Relaxed structures: H4MnAs3NS6

Biaxial strain was applied to H4MnAs3NS6 in the (0001) plane. Positive strain is tensile. The atoms and the rest of the lattice relaxed, so that the only stress is the imposed one.

H4MnAs3NS6 (R3), spin-polarized, relaxed in HSE06:
{"group": "R3", "cell": {"a": 9.281, "c": 11.358}, "sites": [["As", "9b", 0.1532, 0.4432, 0.3272], ["H", "3a", 0, 0, 0.0937], ["H", "9b", 0.0467, 0.1207, 0.9748], ["Mn", "3a", 0, 0, 0.3814], ["N", "3a", 0, 0, 0.0035], ["S", "9b", 0.0465, 0.8136, 0.5505], ["S", "9b", 0.1279, 0.4153, 0.9296]]}

H4MnAs3NS6 (R3), spin-polarized, relaxed in PBEsol:
{"group": "R3", "cell": {"a": 9.11, "c": 10.566}, "sites": [["As", "9b", 0.1466, 0.4404, 0.336], ["H", "3a", 0, 0, 0.0989], ["H", "9b", 0.0511, 0.1257, 0.97], ["Mn", "3a", 0, 0, 0.3803], ["N", "3a", 0, 0, 0.0007], ["S", "9b", 0.0438, 0.8073, 0.5467], ["S", "9b", 0.1352, 0.4115, 0.9288]]}

H4MnAs3NS6 (R3), spin-polarized, relaxed in r2SCAN+rVV10:
{"group": "R3", "cell": {"a": 9.199, "c": 10.822}, "sites": [["As", "9b", 0.1475, 0.4408, 0.3338], ["H", "3a", 0, 0, 0.094], ["H", "9b", 0.0507, 0.1227, 0.9694], ["Mn", "3a", 0, 0, 0.3826], ["N", "3a", 0, 0, 0.9993], ["S", "9b", 0.0439, 0.8078, 0.5513], ["S", "9b", 0.1314, 0.4134, 0.9285]]}

H4MnAs3NS6 (R3), +0.75% biaxial strain in the (0001) plane, spin-polarized, relaxed in HSE06:
{"group": "R3", "cell": {"a": 9.351, "c": 11.304}, "sites": [["As", "9b", 0.1543, 0.4435, 0.3281], ["H", "3a", 0, 0, 0.0931], ["H", "9b", 0.0456, 0.1196, 0.9736], ["Mn", "3a", 0, 0, 0.3812], ["N", "3a", 0, 0, 0.0025], ["S", "9b", 0.0471, 0.8153, 0.5513], ["S", "9b", 0.1262, 0.4171, 0.9295]]}

H4MnAs3NS6 (R3), +0.75% biaxial strain in the (0001) plane, spin-polarized, relaxed in PBEsol:
{"group": "R3", "cell": {"a": 9.178, "c": 10.512}, "sites": [["As", "9b", 0.1473, 0.4406, 0.3369], ["H", "3a", 0, 0, 0.0984], ["H", "9b", 0.0499, 0.1246, 0.9689], ["Mn", "3a", 0, 0, 0.3804], ["N", "3a", 0, 0, 0.9996], ["S", "9b", 0.0442, 0.8088, 0.5475], ["S", "9b", 0.1336, 0.4129, 0.9287]]}

H4MnAs3NS6 (R3), +0.75% biaxial strain in the (0001) plane, spin-polarized, relaxed in r2SCAN:
{"group": "R3", "cell": {"a": 9.332, "c": 11.06}, "sites": [["As", "9b", 0.151, 0.4417, 0.3311], ["H", "3a", 0, 0, 0.093], ["H", "9b", 0.0477, 0.1203, 0.9709], ["Mn", "3a", 0, 0, 0.3821], ["N", "3a", 0, 0, 0.0003], ["S", "9b", 0.0459, 0.8125, 0.5513], ["S", "9b", 0.1289, 0.4174, 0.9297]]}

H4MnAs3NS6 (R3), +0.75% biaxial strain in the (0001) plane, spin-polarized, relaxed in r2SCAN+rVV10:
{"group": "R3", "cell": {"a": 9.268, "c": 10.771}, "sites": [["As", "9b", 0.1484, 0.441, 0.3347], ["H", "3a", 0, 0, 0.0934], ["H", "9b", 0.0496, 0.1216, 0.9682], ["Mn", "3a", 0, 0, 0.3825], ["N", "3a", 0, 0, 0.9982], ["S", "9b", 0.0443, 0.8092, 0.552], ["S", "9b", 0.1298, 0.4148, 0.9285]]}

H4MnAs3NS6 (R3), +1.5% biaxial strain in the (0001) plane, spin-polarized, relaxed in HSE06:
{"group": "R3", "cell": {"a": 9.42, "c": 11.259}, "sites": [["As", "9b", 0.1555, 0.4438, 0.329], ["H", "3a", 0, 0, 0.0925], ["H", "9b", 0.044, 0.1184, 0.9726], ["Mn", "3a", 0, 0, 0.3812], ["N", "3a", 0, 0, 0.0015], ["S", "9b", 0.0477, 0.8172, 0.5521], ["S", "9b", 0.1245, 0.4192, 0.9294]]}

H4MnAs3NS6 (R3), +1.5% biaxial strain in the (0001) plane, spin-polarized, relaxed in PBEsol:
{"group": "R3", "cell": {"a": 9.246, "c": 10.468}, "sites": [["As", "9b", 0.1482, 0.4407, 0.3376], ["H", "3a", 0, 0, 0.0981], ["H", "9b", 0.0486, 0.1234, 0.9679], ["Mn", "3a", 0, 0, 0.3802], ["N", "3a", 0, 0, 0.9988], ["S", "9b", 0.0446, 0.8105, 0.5482], ["S", "9b", 0.1321, 0.4146, 0.9288]]}

H4MnAs3NS6 (R3), +1.5% biaxial strain in the (0001) plane, spin-polarized, relaxed in r2SCAN:
{"group": "R3", "cell": {"a": 9.402, "c": 11.011}, "sites": [["As", "9b", 0.1521, 0.4419, 0.332], ["H", "3a", 0, 0, 0.0925], ["H", "9b", 0.0465, 0.1192, 0.9699], ["Mn", "3a", 0, 0, 0.3821], ["N", "3a", 0, 0, 0.9994], ["S", "9b", 0.0465, 0.8142, 0.5521], ["S", "9b", 0.1273, 0.4193, 0.9296]]}

H4MnAs3NS6 (R3), +1.5% biaxial strain in the (0001) plane, spin-polarized, relaxed in r2SCAN+rVV10:
{"group": "R3", "cell": {"a": 9.337, "c": 10.723}, "sites": [["As", "9b", 0.1493, 0.4413, 0.3355], ["H", "3a", 0, 0, 0.093], ["H", "9b", 0.0485, 0.1206, 0.9672], ["Mn", "3a", 0, 0, 0.3824], ["N", "3a", 0, 0, 0.9973], ["S", "9b", 0.0447, 0.8108, 0.5528], ["S", "9b", 0.1282, 0.4164, 0.9285]]}

H4MnAs3NS6 (R3), +2.25% biaxial strain in the (0001) plane, spin-polarized, relaxed in HSE06:
{"group": "R3", "cell": {"a": 9.49, "c": 11.216}, "sites": [["As", "9b", 0.1567, 0.444, 0.3298], ["H", "3a", 0, 0, 0.0921], ["H", "9b", 0.0428, 0.1173, 0.9717], ["Mn", "3a", 0, 0, 0.3811], ["N", "3a", 0, 0, 0.0008], ["S", "9b", 0.0485, 0.8192, 0.5529], ["S", "9b", 0.1229, 0.4215, 0.9291]]}

H4MnAs3NS6 (R3), +2.25% biaxial strain in the (0001) plane, spin-polarized, relaxed in PBEsol:
{"group": "R3", "cell": {"a": 9.315, "c": 10.422}, "sites": [["As", "9b", 0.149, 0.4408, 0.3384], ["H", "3a", 0, 0, 0.0976], ["H", "9b", 0.0473, 0.1223, 0.9669], ["Mn", "3a", 0, 0, 0.3804], ["N", "3a", 0, 0, 0.9979], ["S", "9b", 0.0452, 0.8122, 0.549], ["S", "9b", 0.1307, 0.4164, 0.9286]]}

H4MnAs3NS6 (R3), +2.25% biaxial strain in the (0001) plane, spin-polarized, relaxed in r2SCAN:
{"group": "R3", "cell": {"a": 9.471, "c": 10.965}, "sites": [["As", "9b", 0.1532, 0.4421, 0.3328], ["H", "3a", 0, 0, 0.0921], ["H", "9b", 0.0455, 0.1182, 0.969], ["Mn", "3a", 0, 0, 0.3821], ["N", "3a", 0, 0, 0.9986], ["S", "9b", 0.0471, 0.816, 0.5528], ["S", "9b", 0.1257, 0.4214, 0.9294]]}

H4MnAs3NS6 (R3), +2.25% biaxial strain in the (0001) plane, spin-polarized, relaxed in r2SCAN+rVV10:
{"group": "R3", "cell": {"a": 9.406, "c": 10.679}, "sites": [["As", "9b", 0.1503, 0.4415, 0.3362], ["H", "3a", 0, 0, 0.0926], ["H", "9b", 0.0474, 0.1195, 0.9663], ["Mn", "3a", 0, 0, 0.3823], ["N", "3a", 0, 0, 0.9966], ["S", "9b", 0.0452, 0.8125, 0.5535], ["S", "9b", 0.1267, 0.4182, 0.9284]]}

H4MnAs3NS6 (R3), +2.25% biaxial strain in the (0001) plane, other dimensions held, spin-polarized, relaxed in HSE06:
{"group": "R3", "cell": {"a": 9.49, "c": 11.359}, "sites": [["As", "9b", 0.1575, 0.4442, 0.3278], ["H", "3a", 0, 0, 0.0926], ["H", "9b", 0.0429, 0.1174, 0.9736], ["Mn", "3a", 0, 0, 0.381], ["N", "3a", 0, 0, 0.0024], ["S", "9b", 0.0492, 0.8198, 0.552], ["S", "9b", 0.1234, 0.4222, 0.9294]]}

H4MnAs3NS6 (R3), +2.25% biaxial strain in the (0001) plane, other dimensions held, spin-polarized, relaxed in PBEsol:
{"group": "R3", "cell": {"a": 9.315, "c": 10.567}, "sites": [["As", "9b", 0.15, 0.4411, 0.3364], ["H", "3a", 0, 0, 0.0974], ["H", "9b", 0.047, 0.1222, 0.9684], ["Mn", "3a", 0, 0, 0.3804], ["N", "3a", 0, 0, 0.9991], ["S", "9b", 0.0457, 0.8129, 0.5484], ["S", "9b", 0.131, 0.4171, 0.9294]]}

H4MnAs3NS6 (R3), +2.25% biaxial strain in the (0001) plane, other dimensions held, spin-polarized, relaxed in r2SCAN:
{"group": "R3", "cell": {"a": 9.471, "c": 11.111}, "sites": [["As", "9b", 0.1539, 0.4423, 0.3308], ["H", "3a", 0, 0, 0.0925], ["H", "9b", 0.0456, 0.1182, 0.9709], ["Mn", "3a", 0, 0, 0.382], ["N", "3a", 0, 0, 0.0002], ["S", "9b", 0.0477, 0.8166, 0.5519], ["S", "9b", 0.1261, 0.4221, 0.9296]]}

H4MnAs3NS6 (R3), +2.25% biaxial strain in the (0001) plane, other dimensions held, spin-polarized, relaxed in r2SCAN+rVV10:
{"group": "R3", "cell": {"a": 9.406, "c": 10.821}, "sites": [["As", "9b", 0.151, 0.4416, 0.3345], ["H", "3a", 0, 0, 0.0925], ["H", "9b", 0.0472, 0.1194, 0.9677], ["Mn", "3a", 0, 0, 0.3823], ["N", "3a", 0, 0, 0.9977], ["S", "9b", 0.0457, 0.8131, 0.5529], ["S", "9b", 0.127, 0.4187, 0.9289]]}
